Relaxed structures: NbTe4

In NbTe4, one Nb atom in 6 was replaced by Ca, Cu or Pd. All runs used one cell of 30 atoms, in which the atoms and the lattice relaxed.

NbTe4 (C2/c), relaxed in vdW-DF3-opt1 (Quantum ESPRESSO):
{"group": "C2/c", "cell": {"a": 9.243, "b": 9.265, "c": 6.83, "beta": 90.03}, "sites": [["Nb", "4e", 0, 0.0001, 0.25], ["Te", "8f", 0.0903, 0.2352, 0.5002], ["Te", "8f", 0.2353, 0.0902, 0.0001]]}

Ca substituting for Nb in NbTe4 (C2/c), 1 in 6, relaxed in PBEsol (our DFT code):
{"group": "C2", "cell": {"a": 16.689, "b": 9.177, "c": 11.502, "beta": 93.79}, "sites": [["Ca", "2b", 0, 0.2475, 0.5], ["Nb", "2a", 0, 0.7479, 0], ["Nb", "4c", 0.1542, 0.7506, 0.8403], ["Nb", "4c", 0.1843, 0.2519, 0.3137], ["Te", "4c", 0.004, 0.8392, 0.2382], ["Te", "4c", 0.0182, 0.1541, 0.246], ["Te", "4c", 0.047, 0.5103, 0.8588], ["Te", "4c", 0.0648, 0.4825, 0.3431], ["Te", "4c", 0.1092, 0.988, 0.9787], ["Te", "4c", 0.1264, 0.0176, 0.4657], ["Te", "4c", 0.1602, 0.6599, 0.0759], ["Te", "4c", 0.1643, 0.6596, 0.5972], ["Te", "4c", 0.1715, 0.345, 0.5609], ["Te", "4c", 0.1828, 0.3414, 0.0821], ["Te", "4c", 0.21, 0.9879, 0.694], ["Te", "4c", 0.2305, 0.014, 0.1822]]}

Ca substituting for Nb in NbTe4 (C2/c), 1 in 6, relaxed in vdW-DF3-opt1 (Quantum ESPRESSO):
{"group": "C2", "cell": {"a": 16.793, "b": 9.237, "c": 11.578, "beta": 93.73}, "sites": [["Ca", "2b", 0, 0.2482, 0.5], ["Nb", "2a", 0, 0.7479, 0], ["Nb", "4c", 0.1544, 0.7504, 0.8404], ["Nb", "4c", 0.184, 0.2519, 0.3145], ["Te", "4c", 0.0038, 0.8393, 0.2387], ["Te", "4c", 0.0175, 0.155, 0.2467], ["Te", "4c", 0.0472, 0.5095, 0.8588], ["Te", "4c", 0.0645, 0.4829, 0.3439], ["Te", "4c", 0.1094, 0.9886, 0.9782], ["Te", "4c", 0.1252, 0.0174, 0.4661], ["Te", "4c", 0.1604, 0.6599, 0.0762], ["Te", "4c", 0.1641, 0.6598, 0.5966], ["Te", "4c", 0.1709, 0.3447, 0.5622], ["Te", "4c", 0.1821, 0.3407, 0.0824], ["Te", "4c", 0.2102, 0.9884, 0.6939], ["Te", "4c", 0.23, 0.0134, 0.1827]]}

Ca substituting for Nb in NbTe4 (C2/c), 1 in 6, relaxed in r2SCAN (our DFT code):
{"group": "C2", "cell": {"a": 17.09, "b": 9.359, "c": 11.786, "beta": 94.17}, "sites": [["Ca", "2b", 0, 0.2484, 0.5], ["Nb", "2a", 0, 0.7474, 0], ["Nb", "4c", 0.1536, 0.7502, 0.8417], ["Nb", "4c", 0.1847, 0.2524, 0.3133], ["Te", "4c", 0.0023, 0.8421, 0.2338], ["Te", "4c", 0.0203, 0.1523, 0.251], ["Te", "4c", 0.0465, 0.5142, 0.8587], ["Te", "4c", 0.0634, 0.4764, 0.3399], ["Te", "4c", 0.1105, 0.9823, 0.9798], ["Te", "4c", 0.1271, 0.0244, 0.4694], ["Te", "4c", 0.1594, 0.6577, 0.0726], ["Te", "4c", 0.166, 0.6568, 0.6014], ["Te", "4c", 0.1694, 0.3472, 0.5563], ["Te", "4c", 0.1834, 0.343, 0.0856], ["Te", "4c", 0.21, 0.9837, 0.6933], ["Te", "4c", 0.2293, 0.0195, 0.1812]]}

Ca substituting for Nb in NbTe4 (C2/c), 1 in 6, relaxed in HSE06 (our DFT code):
{"group": "C2", "cell": {"a": 16.853, "b": 9.265, "c": 11.664, "beta": 94.03}, "sites": [["Ca", "2b", 0, 0.2476, 0.5], ["Nb", "2a", 0, 0.7481, 0], ["Nb", "4c", 0.1533, 0.7507, 0.8422], ["Nb", "4c", 0.1837, 0.2521, 0.3138], ["Te", "4c", 0.0032, 0.8429, 0.2349], ["Te", "4c", 0.0189, 0.1516, 0.2475], ["Te", "4c", 0.0463, 0.5135, 0.8585], ["Te", "4c", 0.0633, 0.4802, 0.3396], ["Te", "4c", 0.1107, 0.9845, 0.9805], ["Te", "4c", 0.1277, 0.0203, 0.4687], ["Te", "4c", 0.1601, 0.6574, 0.0739], ["Te", "4c", 0.1661, 0.6562, 0.6011], ["Te", "4c", 0.1709, 0.3467, 0.5579], ["Te", "4c", 0.1826, 0.3437, 0.085], ["Te", "4c", 0.2102, 0.984, 0.6925], ["Te", "4c", 0.2288, 0.0184, 0.1807]]}

Cu substituting for Nb in NbTe4 (C2/c), 1 in 6, relaxed in PBEsol (our DFT code):
{"group": "C2", "cell": {"a": 16.336, "b": 9.172, "c": 11.724, "beta": 93.71}, "sites": [["Cu", "2b", 0, 0.3593, 0.5], ["Nb", "2a", 0, 0.7421, 0], ["Nb", "4c", 0.1555, 0.7458, 0.8404], ["Nb", "4c", 0.1857, 0.2479, 0.3111], ["Te", "4c", 0.0057, 0.8353, 0.2336], ["Te", "4c", 0.0166, 0.1512, 0.2602], ["Te", "4c", 0.0493, 0.5036, 0.8645], ["Te", "4c", 0.0644, 0.4759, 0.3332], ["Te", "4c", 0.1112, 0.9822, 0.9793], ["Te", "4c", 0.1134, 0.0365, 0.4659], ["Te", "4c", 0.1558, 0.3348, 0.55], ["Te", "4c", 0.1605, 0.6579, 0.5995], ["Te", "4c", 0.1639, 0.6524, 0.0734], ["Te", "4c", 0.1794, 0.3342, 0.0829], ["Te", "4c", 0.2072, 0.9857, 0.6946], ["Te", "4c", 0.2301, 0.0059, 0.1848]]}

Cu substituting for Nb in NbTe4 (C2/c), 1 in 6, relaxed in vdW-DF3-opt1 (Quantum ESPRESSO):
{"group": "C2", "cell": {"a": 16.448, "b": 9.231, "c": 11.796, "beta": 93.76}, "sites": [["Cu", "2b", 0, 0.3614, 0.5], ["Nb", "2a", 0, 0.7419, 0], ["Nb", "4c", 0.1556, 0.7456, 0.84], ["Nb", "4c", 0.1857, 0.2478, 0.3118], ["Te", "4c", 0.0058, 0.8352, 0.2343], ["Te", "4c", 0.0163, 0.1516, 0.2602], ["Te", "4c", 0.0493, 0.5028, 0.8643], ["Te", "4c", 0.0649, 0.4771, 0.333], ["Te", "4c", 0.1113, 0.9823, 0.9793], ["Te", "4c", 0.1135, 0.0356, 0.4668], ["Te", "4c", 0.156, 0.3348, 0.5512], ["Te", "4c", 0.1604, 0.6584, 0.5982], ["Te", "4c", 0.1642, 0.6524, 0.0734], ["Te", "4c", 0.1789, 0.3334, 0.0829], ["Te", "4c", 0.2077, 0.9867, 0.6948], ["Te", "4c", 0.2302, 0.0047, 0.1861]]}

Cu substituting for Nb in NbTe4 (C2/c), 1 in 6, relaxed in r2SCAN (our DFT code):
{"group": "C2", "cell": {"a": 16.702, "b": 9.363, "c": 11.992, "beta": 94.08}, "sites": [["Cu", "2b", 0, 0.3748, 0.5], ["Nb", "2a", 0, 0.7428, 0], ["Nb", "4c", 0.1555, 0.7466, 0.8419], ["Nb", "4c", 0.1858, 0.2482, 0.3104], ["Te", "4c", 0.0037, 0.8375, 0.2306], ["Te", "4c", 0.0189, 0.1479, 0.2612], ["Te", "4c", 0.0491, 0.5087, 0.8644], ["Te", "4c", 0.0625, 0.4702, 0.3306], ["Te", "4c", 0.1129, 0.9774, 0.9818], ["Te", "4c", 0.1151, 0.0403, 0.4655], ["Te", "4c", 0.1531, 0.3314, 0.5463], ["Te", "4c", 0.1626, 0.6527, 0.6054], ["Te", "4c", 0.1628, 0.6511, 0.071], ["Te", "4c", 0.18, 0.3367, 0.0857], ["Te", "4c", 0.2081, 0.9819, 0.6935], ["Te", "4c", 0.2303, 0.0107, 0.1848]]}

Cu substituting for Nb in NbTe4 (C2/c), 1 in 6, relaxed in HSE06 (our DFT code):
{"group": "C2", "cell": {"a": 16.483, "b": 9.3, "c": 11.922, "beta": 94.28}, "sites": [["Cu", "2b", 0, 0.3637, 0.5], ["Nb", "2a", 0, 0.746, 0], ["Nb", "4c", 0.1543, 0.7483, 0.8431], ["Nb", "4c", 0.1868, 0.2481, 0.3085], ["Te", "4c", 0.0057, 0.8401, 0.2311], ["Te", "4c", 0.0191, 0.1484, 0.2599], ["Te", "4c", 0.0467, 0.5112, 0.8648], ["Te", "4c", 0.0633, 0.4708, 0.3308], ["Te", "4c", 0.1133, 0.98, 0.983], ["Te", "4c", 0.1157, 0.0388, 0.4663], ["Te", "4c", 0.156, 0.3237, 0.543], ["Te", "4c", 0.1614, 0.6483, 0.6101], ["Te", "4c", 0.1639, 0.6532, 0.072], ["Te", "4c", 0.1798, 0.3408, 0.0844], ["Te", "4c", 0.2073, 0.9826, 0.6946], ["Te", "4c", 0.2321, 0.011, 0.184]]}

Pd substituting for Nb in NbTe4 (C2/c), 1 in 6, relaxed in PBEsol (our DFT code):
{"group": "C2", "cell": {"a": 15.909, "b": 9.221, "c": 12.017, "beta": 92.96}, "sites": [["Nb", "2b", 0, 0.2197, 0.5], ["Nb", "4c", 0.1592, 0.2317, 0.3417], ["Nb", "4c", 0.1835, 0.7618, 0.8142], ["Pd", "2a", 0, 0.8544, 0], ["Te", "4c", 0.0057, 0.3365, 0.7174], ["Te", "4c", 0.0133, 0.6675, 0.8316], ["Te", "4c", 0.0509, 0.9878, 0.3541], ["Te", "4c", 0.0675, 0.011, 0.836], ["Te", "4c", 0.1057, 0.4705, 0.4633], ["Te", "4c", 0.1436, 0.5106, 0.9439], ["Te", "4c", 0.1565, 0.1785, 0.1035], ["Te", "4c", 0.1667, 0.1347, 0.569], ["Te", "4c", 0.1691, 0.8612, 0.0509], ["Te", "4c", 0.1703, 0.8208, 0.5858], ["Te", "4c", 0.1973, 0.479, 0.2017], ["Te", "4c", 0.2137, 0.5113, 0.6822]]}

Pd substituting for Nb in NbTe4 (C2/c), 1 in 6, relaxed in vdW-DF3-opt1 (Quantum ESPRESSO):
{"group": "C2", "cell": {"a": 16.288, "b": 9.287, "c": 11.758, "beta": 91.52}, "sites": [["Nb", "2a", 0, 0.7268, 0], ["Nb", "4c", 0.1599, 0.7353, 0.8372], ["Nb", "4c", 0.1793, 0.2551, 0.3193], ["Pd", "2b", 0, 0.3573, 0.5], ["Te", "4c", 0.0003, 0.8406, 0.7736], ["Te", "4c", 0.0103, 0.1706, 0.3235], ["Te", "4c", 0.0521, 0.4923, 0.8545], ["Te", "4c", 0.0662, 0.5147, 0.3324], ["Te", "4c", 0.1066, 0.974, 0.9663], ["Te", "4c", 0.1279, 0.0049, 0.4654], ["Te", "4c", 0.1618, 0.3505, 0.5574], ["Te", "4c", 0.1629, 0.6397, 0.0707], ["Te", "4c", 0.1653, 0.6664, 0.5934], ["Te", "4c", 0.173, 0.3218, 0.0856], ["Te", "4c", 0.2096, 0.9829, 0.6982], ["Te", "4c", 0.2155, 0.0093, 0.1863]]}

Pd substituting for Nb in NbTe4 (C2/c), 1 in 6, relaxed in r2SCAN (our DFT code):
{"group": "C2", "cell": {"a": 16.397, "b": 9.573, "c": 12.326, "beta": 92.37}, "sites": [["Nb", "2b", 0, 0.2137, 0.5], ["Nb", "4c", 0.1585, 0.2279, 0.3401], ["Nb", "4c", 0.1822, 0.7636, 0.816], ["Pd", "2a", 0, 0.8601, 0], ["Te", "4c", 0.0027, 0.3367, 0.7106], ["Te", "4c", 0.0162, 0.67, 0.8416], ["Te", "4c", 0.0512, 0.9911, 0.3505], ["Te", "4c", 0.0658, 0.0099, 0.8337], ["Te", "4c", 0.1003, 0.46, 0.4524], ["Te", "4c", 0.14, 0.5199, 0.9404], ["Te", "4c", 0.1607, 0.1835, 0.1046], ["Te", "4c", 0.1619, 0.8702, 0.049], ["Te", "4c", 0.1621, 0.1259, 0.5614], ["Te", "4c", 0.1727, 0.8112, 0.589], ["Te", "4c", 0.1976, 0.4649, 0.1992], ["Te", "4c", 0.21, 0.5285, 0.6777]]}

Pd substituting for Nb in NbTe4 (C2/c), 1 in 6, relaxed in HSE06 (our DFT code):
{"group": "C2", "cell": {"a": 16.217, "b": 9.465, "c": 12.242, "beta": 92.25}, "sites": [["Nb", "2b", 0, 0.2125, 0.5], ["Nb", "4c", 0.158, 0.2264, 0.3412], ["Nb", "4c", 0.1825, 0.7644, 0.8144], ["Pd", "2a", 0, 0.8626, 0], ["Te", "4c", 0.0029, 0.3371, 0.7102], ["Te", "4c", 0.0163, 0.6703, 0.8432], ["Te", "4c", 0.0505, 0.989, 0.3505], ["Te", "4c", 0.0661, 0.0115, 0.8317], ["Te", "4c", 0.1006, 0.4593, 0.4545], ["Te", "4c", 0.142, 0.5228, 0.9424], ["Te", "4c", 0.1603, 0.1842, 0.1055], ["Te", "4c", 0.163, 0.8695, 0.0471], ["Te", "4c", 0.1632, 0.1245, 0.5623], ["Te", "4c", 0.1729, 0.8122, 0.5876], ["Te", "4c", 0.1963, 0.4657, 0.2019], ["Te", "4c", 0.2099, 0.5256, 0.6791]]}
